Monoclinic In2Se5 from first principles

The starting structure is a calculated one from the Open Quantum Materials Database.

r2SCAN+D3(BJ): meta-GGA DFT (VASP), gave the structure
HSE06+D3(BJ): hybrid DFT (VASP), at the r2SCAN+D3(BJ) geometry
rev-vdW-DF2: plane-wave DFT (Quantum ESPRESSO), relaxed for itself

Computing times, on virtual CPUs of a shared AMD EPYC server
Method | k-points | One run
r2SCAN+D3(BJ) (VASP) | 7×7×7 | not given
r2SCAN+D3(BJ) (GPAW) | 7×7×7 | 13 min on 8 CPUs
rev-vdW-DF2 (Quantum ESPRESSO) | 7×7×7 | not given
r2SCAN+D4 (VASP) | 7×7×7 | not given
MS-PBEl (VASP) | 7×7×7 | not given
B3PW91 (VASP) | 4×4×4 | not given
HSE06+D3(BJ) (VASP) | 4×4×4 | not given
One run is the wall time to compute the 7-atom cell from scratch, at fixed geometry with those k-points, plus any analysis of its bands, orbitals and charges, which differs between methods.

A machine-learned potential finds that this structure, once disturbed, distorts and gains at least 9 meV per atom.

{"space_group": "C2/m (No. 12)", "abc_angstrom": [12.704, 3.936, 9.216], "angles": [90, 123.82, 90], "sites": [["Se", "2a", 0, 0, 0], ["Se", "4i", 0.1758, 0, 0.6102], ["Se", "4i", 0.4028, 0, 0.0924], ["In", "4i", 0.6117, 0, 0.3867]]}

In has 4 Se at 2.53 to 2.68 Å.

Property | r2SCAN+D3(BJ) | HSE06+D3(BJ) | rev-vdW-DF2
Band gap (eV) | 1.08 | 1.57 | 0.67
Formation energy (eV/atom) | −0.429 | n/a | −0.317
Volume per atom (Å³) | 27.34 | n/a | 27.44
Harmonic-mean electron mass (m_e) | 0.220 | n/a | 0.180
Harmonic-mean hole mass (m_e) | 1.02 | n/a | 0.88

In r2SCAN+D3(BJ) the gap is indirect; the valence edge is mainly Se p; the conduction edge is mainly Se p.

At 0 K, the machine-learned potential SevenNet-l3i5+D3(BJ) finds it unstable, with imaginary vibration at the zone centre (down to 100i cm⁻¹).